Relaxed structures: V3Au

Biaxial strain was applied to V3Au in the (111) plane. Positive strain is tensile. The atoms and the rest of the lattice relaxed, so that the only stress is the imposed one.

V3Au (Pm-3n), -0.75% biaxial strain in the (111) plane, relaxed in r2SCAN (VASP):
{"group": "R-3c", "cell": {"a": 6.8, "c": 8.467}, "sites": [["Au", "6b", 0, 0, 0], ["V", "18e", 0, 0.2485, 0.25]]}

V3Au (Pm-3n), -0.75% biaxial strain in the (111) plane, relaxed in PBEsol (Quantum ESPRESSO):
{"group": "R-3c", "cell": {"a": 6.745, "c": 8.404}, "sites": [["Au", "6b", 0, 0, 0], ["V", "18e", 0, 0.2481, 0.25]]}

V3Au (Pm-3n), -0.75% biaxial strain in the (111) plane, relaxed in MS-PBEl (VASP):
{"group": "R-3c", "cell": {"a": 6.791, "c": 8.497}, "sites": [["Au", "6b", 0, 0, 0], ["V", "18e", 0, 0.2456, 0.25]]}

V3Au (Pm-3n), +0.75% biaxial strain in the (111) plane, relaxed in r2SCAN (VASP):
{"group": "R-3c", "cell": {"a": 6.903, "c": 8.317}, "sites": [["Au", "6b", 0, 0, 0], ["V", "18e", 0, 0.2514, 0.75]]}

V3Au (Pm-3n), +0.75% biaxial strain in the (111) plane, relaxed in PBEsol (Quantum ESPRESSO):
{"group": "R-3c", "cell": {"a": 6.847, "c": 8.246}, "sites": [["Au", "6b", 0, 0, 0], ["V", "18e", 0, 0.2518, 0.75]]}

V3Au (Pm-3n), +0.75% biaxial strain in the (111) plane, relaxed in MS-PBEl (VASP):
{"group": "R-3c", "cell": {"a": 6.894, "c": 8.275}, "sites": [["Au", "6b", 0, 0, 0], ["V", "18e", 0, 0.2544, 0.75]]}

V3Au (Pm-3n), +1.5% biaxial strain in the (111) plane, relaxed in r2SCAN (VASP):
{"group": "R-3c", "cell": {"a": 6.954, "c": 8.245}, "sites": [["Au", "6b", 0, 0, 0], ["V", "18e", 0, 0.2528, 0.75]]}

V3Au (Pm-3n), +1.5% biaxial strain in the (111) plane, relaxed in PBEsol (Quantum ESPRESSO):
{"group": "R-3c", "cell": {"a": 6.898, "c": 8.172}, "sites": [["Au", "6b", 0, 0, 0], ["V", "18e", 0, 0.2535, 0.75]]}

V3Au (Pm-3n), +1.5% biaxial strain in the (111) plane, relaxed in MS-PBEl (VASP):
{"group": "R-3c", "cell": {"a": 6.945, "c": 8.215}, "sites": [["Au", "6b", 0, 0, 0], ["V", "18e", 0, 0.2548, 0.75]]}

V3Au (Pm-3n), +1.5% biaxial strain in the (111) plane, other dimensions held, relaxed in r2SCAN (VASP):
{"group": "R-3c", "cell": {"a": 6.954, "c": 8.391}, "sites": [["Au", "6b", 0, 0, 0], ["V", "18e", 0, 0.2513, 0.75]]}

V3Au (Pm-3n), +1.5% biaxial strain in the (111) plane, other dimensions held, relaxed in PBEsol (Quantum ESPRESSO):
{"group": "R-3c", "cell": {"a": 6.898, "c": 8.324}, "sites": [["Au", "6b", 0, 0, 0], ["V", "18e", 0, 0.2516, 0.75]]}

V3Au (Pm-3n), +1.5% biaxial strain in the (111) plane, other dimensions held, relaxed in MS-PBEl (VASP):
{"group": "R-3c", "cell": {"a": 6.945, "c": 8.38}, "sites": [["Au", "6b", 0, 0, 0], ["V", "18e", 0, 0.2535, 0.75]]}
